Computed properties of SnPbGe3Si3 (Pm)

This crystal was built from Sn2Ge3Si3 (Pm; itself made from Si by substitution) by replacing 50% of the Sn by Pb in an ordered pattern.

Our DFT code relaxed the cell in r2SCAN, with our DFT code's soft PAW datasets, plane waves to 500 eV, Gaussian smearing of 0.1 eV. A copy was also relaxed with PBEsol (our DFT code), the machine-learned potential PET-OMAD-S and AM05 (VASP).

Computing times, on virtual CPUs of a shared AMD EPYC server
Method | k-points | One run
r2SCAN (our DFT code) | 7×9×5 | 2.7 min on 1 CPU
PBEsol (our DFT code) | 7×9×5 | 88 s on 1 CPU
AM05 (VASP) | 7×9×5 | not given
r2SCAN+SOC (our DFT code) | 7×9×5 | 3.6 min on 2 CPUs
HSE06 (our DFT code) | 6×7×4 | 2 min on 4 CPUs
HSE12s+SOC (our DFT code) | 6×7×4 | 6.7 min on 16 CPUs
PET-OMAD-S | n/a | under 1 s on 1 CPU
One run is the wall time to compute the 8-atom cell from scratch, at fixed geometry with those k-points, plus any analysis of its bands, orbitals and charges, which differs between methods.

The density of states is a broadened average over interpolated bands, and can be 20% or more from the value at the Fermi level itself.

Property | r2SCAN | PBEsol | PET-OMAD-S | AM05
Formation energy (eV/atom) | 0.158 | 0.163 | 0.150 | 0.173
Volume per atom (Å³) | 24.94 | 24.79 | 24.74 | 25.10
Bulk modulus (GPa) | n/a | 62 | 60 | n/a
Density of states within 0.4 eV of E_F (states/eV per atom) | 0.06 | 0.11 | n/a | 0.10
Shear modulus (GPa) | n/a | 37 | 30 | n/a
Debye temperature from elasticity (K) | n/a | 300 | 270 | n/a

It has no band gap in r2SCAN. It has none in HSE12s+SOC either. The tight-binding model GFN1-xTB has no result, as it failed a test of convergence.

At 0 K, r2SCAN finds no imaginary vibration at the zone centre. In r2SCAN it is unstable against its elements.

data_SnPbGe3Si3
_symmetry_space_group_name_H-M 'Pm'
_symmetry_Int_Tables_number 6
_cell_length_a 5.874
_cell_length_b 4.121
_cell_length_c 8.242
_cell_angle_alpha 90
_cell_angle_beta 90.24
_cell_angle_gamma 90
loop_
_atom_site_label
_atom_site_fract_x
_atom_site_fract_y
_atom_site_fract_z
Si1 0.9924 0.5 0.7385
Si2 0.4919 0 0.5128
Si3 0.026 0.5 0.2607
Ge1 0.2054 0.5 0.9937
Ge2 0.7647 0 0.7278
Ge3 0.2621 0.5 0.5084
Pb1 0.4927 0 0.9874
Sn1 0.7648 0 0.2708